Relaxed structures: Bi2Te3

In a sheet of Bi2Te3, every Bi atom was replaced by In or Sb. Each began in the structure of Bi2Te3, and the atoms and the in-plane lattice relaxed within its symmetry.

A sheet of In2Te3, unstable to distortion according to a learned potential, relaxed in PBE (VASP):
5
Lattice="4.2723 0 0 -2.1362 3.6999 0 0 0 20.0258" pbc="T T F"
Te 2.136 1.233 6.468
In 0 2.467 7.994
Te 0 0 10.013
In 2.136 1.233 12.032
Te 0 2.467 13.558
